Ag12Al5In (P-62m)

This crystal was built from Ag2Al (P-62m) by replacing 16.7% of the Al by Ga in an ordered pattern, then replacing Ga by In.

Our DFT code relaxed the cell in r2SCAN, with our DFT code's soft PAW datasets, plane waves to 500 eV, Gaussian smearing of 0.1 eV. A copy was also relaxed with PBEsol (our DFT code), the machine-learned potential MACE-MPA-0 and GAM (VASP).

Computing times, on virtual CPUs of a shared Intel Xeon server
Method | k-points | One run
r2SCAN (our DFT code) | 6×5×5 | 2.5 min on 4 CPUs
PBEsol (our DFT code) | 6×5×5 | 5.9 min on 1 CPU
GAM (VASP) | 6×5×5 | not given
r2SCAN+SOC (our DFT code) | 6×5×5 | 7.3 min on 4 CPUs
HISS (our DFT code) | 6×5×5 | 4.8 min on 12 CPUs
HSE06 (our DFT code) | 6×5×5 | 4.7 min on 16 CPUs
MACE-MPA-0 | n/a | 1 s on 1 CPU
One run is the wall time to compute the 18-atom cell from scratch, at fixed geometry with those k-points, plus any analysis of its bands, orbitals and charges, which differs between methods.

GAM is a nonseparable gradient functional of the Minnesota family, made for molecules, including those with transition metals. The density of states is a broadened average over interpolated bands, and can be 20% or more from the value at the Fermi level itself.

The crystal is hexagonal (P-62m). Its primitive cell in extended XYZ format, in Å:
18
Lattice="0 0 5.7741 7.7993 0 0 3.8997 6.7544 0" pbc="T T T"
In 0 0 0
Al 0 0 2.887
Al 3.9 2.251 1.449
Al 3.9 2.251 4.326
Al 7.799 4.503 1.449
Al 7.799 4.503 4.326
Ag 5.361 4.224 0
Ag 5.309 4.313 2.887
Ag 4.878 0 0
Ag 4.981 0 2.887
Ag 1.461 2.53 0
Ag 1.409 2.441 2.887
Ag 6.597 2.083 1.475
Ag 6.597 2.083 4.299
Ag 2.406 0 1.475
Ag 2.406 0 4.299
Ag 2.697 4.671 1.475
Ag 2.697 4.671 4.299

Property | r2SCAN | PBEsol | MACE-MPA-0 | GAM
Formation energy (eV/atom) | −0.039 | −0.095 | −0.061 | 0.044
Volume per atom (Å³) | 16.90 | 16.49 | 17.35 | 17.75
Bulk modulus (GPa) | n/a | n/a | 86 | n/a
Density of states within 0.4 eV of E_F (states/eV per atom) | 0.26 | 0.27 | n/a | 0.28

It has no band gap in r2SCAN. It has none in HISS or HSE06 either.

At 0 K, MACE-MPA-0 finds no imaginary vibration in a supercell of 36 atoms.